TiIr4Al (F-43m)

This crystal was built from TiCo4Al (F-43m; itself made from TiCo2 by substitution) by replacing Co by Ir.

How was it computed?
VASP relaxed the cell in r2SCAN, with PBE PAW potentials (Al, Ti_sv, Ir), a 450 eV cutoff, Gaussian smearing of 0.1 eV. A copy was also relaxed with PBEsol (VASP) and the machine-learned potential MACE-MPA-0.

Computing times, on virtual CPUs of a shared Intel Xeon server
Method | k-points | One run
r2SCAN (VASP) | 11×11×11 | 5.4 min on 1 CPU
PBEsol (VASP) | 11×11×11 | 57 s on 1 CPU
r2SCAN+rVV10 (VASP) | 11×11×11 | 10 min on 1 CPU
MACE-MPA-0 | n/a | under 1 s on 1 CPU
One run is the wall time to compute the 6-atom cell from scratch, at fixed geometry with those k-points, plus any analysis of its bands, orbitals and charges, which differs between methods.

A machine-learned potential finds that this structure, once disturbed, distorts and gains at least 316 meV per atom. The density of states is a broadened average over interpolated bands, and can be 20% or more from the value at the Fermi level itself.

Where are the atoms?
The crystal is cubic (F-43m). Its primitive cell in fractional coordinates:
a, b, c = 5.12, 5.12, 5.12 Å; α, β, γ = 60°, 60°, 60°
Al 0.75 0.75 0.75
Ti 0 0 0
Ir 0.3754 0.3754 0.8737
Ir 0.3754 0.8737 0.3754
Ir 0.3754 0.3754 0.3754
Ir 0.8737 0.3754 0.3754

What is known of its stability?
At 0 K, MACE-MPA-0 finds it unstable, with imaginary vibration at the zone centre (down to 98i cm⁻¹).

What does the calculation predict?
Property | Method and value
Formation energy (eV/atom) | r2SCAN gives −0.221, PBEsol gives −0.170, MACE-MPA-0 gives −0.206
Volume per atom (Å³) | r2SCAN gives 15.82, PBEsol gives 15.62, MACE-MPA-0 gives 16.02
Bulk modulus (GPa) | MACE-MPA-0 gives 233
Density of states at E_F (states/eV per atom) | r2SCAN gives 0.77, PBEsol gives 0.82

It has no band gap in r2SCAN, and the states at the Fermi level are mainly Ir d.